Relaxed structures: NiSi2

Biaxial strain was applied to NiSi2 in the (111) plane. Positive strain is tensile. The atoms and the rest of the lattice relaxed, so that the only stress is the imposed one.

NiSi2 (Fm-3m), -2% biaxial strain in the (111) plane, relaxed in PBE (VASP):
{"group": "R-3m", "cell": {"a": 3.772, "c": 9.594}, "sites": [["Ni", "3a", 0, 0, 0], ["Si", "6c", 0, 0, 0.2468]]}

NiSi2 (Fm-3m), -1% biaxial strain in the (111) plane, relaxed in PBE (VASP):
{"group": "R-3m", "cell": {"a": 3.811, "c": 9.514}, "sites": [["Ni", "3a", 0, 0, 0], ["Si", "6c", 0, 0, 0.2483]]}

NiSi2 (Fm-3m), +1% biaxial strain in the (111) plane, relaxed in PBE (VASP):
{"group": "R-3m", "cell": {"a": 3.888, "c": 9.349}, "sites": [["Ni", "3a", 0, 0, 0], ["Si", "6c", 0, 0, 0.2516]]}

NiSi2 (Fm-3m), +2% biaxial strain in the (111) plane, relaxed in PBE (VASP):
{"group": "R-3m", "cell": {"a": 3.926, "c": 9.282}, "sites": [["Ni", "3a", 0, 0, 0], ["Si", "6c", 0, 0, 0.2531]]}

NiSi2 (Fm-3m), +2% biaxial strain in the (111) plane, other dimensions held, relaxed in PBE (VASP):
{"group": "R-3m", "cell": {"a": 3.926, "c": 9.428}, "sites": [["Ni", "3a", 0, 0, 0], ["Si", "6c", 0, 0, 0.2517]]}
